Relaxed structures: Fe2PBr

In Fe2PBr, every P atom was replaced by As or Sb. Each began in the structure of Fe2PBr, and the atoms and the lattice relaxed within its symmetry.

Fe2PBr (R-3m), spin-polarized, unstable to distortion according to a learned potential, relaxed in PBEsol (GPAW):
{"group": "R-3m", "cell": {"a": 3.424, "c": 17.232}, "sites": [["Br", "3a", 0, 0, 0], ["Fe", "6c", 0, 0, 0.2201], ["P", "3b", 0, 0, 0.5]]}

Fe2AsBr (R-3m), held on the lattice of Fe2PBr, spin-polarized, relaxed in PBEsol (GPAW):
{"group": "R-3m", "cell": {"a": 3.425, "c": 17.232}, "sites": [["As", "3b", 0, 0, 0.5], ["Br", "3a", 0, 0, 0], ["Fe", "6c", 0, 0, 0.2262]]}
